Crystal record: Ba2GeNAs (P21/m)

The starting structure is a calculated one from the Alexandria database (agm005000749).

The geometry is from HSE06 (our DFT code, 420 eV cutoff) under symmetry constraints. Single-point runs followed with r2SCAN+SOC (our DFT code). Values from r2SCAN (our DFT code) and the machine-learned potential PET-MAD-S 1.6 follow a separate relaxation.

Computing times, on virtual CPUs of a shared AMD EPYC server
Method | k-points | One run
HSE06 (our DFT code) | 4×6×3 | 94 s on 2 CPUs
HSE06 (VASP) | 2×4×2 | not given
r2SCAN (our DFT code) | 4×6×3 | 62 s on 1 CPU
r2SCAN+SOC (our DFT code) | 4×6×3 | 97 s on 2 CPUs
HSE12 (VASP) | 2×3×2 | not given
G0W0@r2SCAN (VASP) | 3×5×2 | not given
PET-MAD-S 1.6 | n/a | under 1 s on 1 CPU
One run is the wall time to compute the 10-atom cell from scratch, at fixed geometry with those k-points, plus any analysis of its bands, orbitals and charges, which differs between methods. Semilocal runs correct the energies, forces and stresses of HSE06 (VASP) for a coarse k-mesh, and a single run's time leaves them out.

The crystal is monoclinic (P21/m). Its primitive cell in fractional coordinates:
a, b, c = 7.064, 4.17, 9.645 Å; α, β, γ = 90°, 109.65°, 90°
N 0.0335 0.75 0.8443
N 0.9665 0.25 0.1557
Ge 0.1657 0.75 0.7095
Ge 0.8343 0.25 0.2905
As 0.5976 0.75 0.2731
As 0.4024 0.25 0.7269
Ba 0.1943 0.75 0.3879
Ba 0.8057 0.25 0.6121
Ba 0.7603 0.75 0.9811
Ba 0.2397 0.25 0.0189

Property | Method and value
Band gap (eV) | HSE06 gives 0.47, r2SCAN gives 0.15, r2SCAN+SOC gives 0.21
Formation energy (eV/atom) | HSE06 gives −0.772, r2SCAN gives −0.889, PET-MAD-S 1.6 gives −0.904
Volume per atom (Å³) | HSE06 gives 26.76, r2SCAN gives 26.96, PET-MAD-S 1.6 gives 26.67
Bulk modulus (GPa) | PET-MAD-S 1.6 gives 44
Shear modulus (GPa) | PET-MAD-S 1.6 gives 22
Debye temperature from elasticity (K) | PET-MAD-S 1.6 gives 223
Highest TO phonon at Γ (cm⁻¹) | PET-MAD-S 1.6 gives 648

In HSE06 the gap is indirect.

At 0 K, PBEsol in our DFT code finds no imaginary vibration at the zone centre.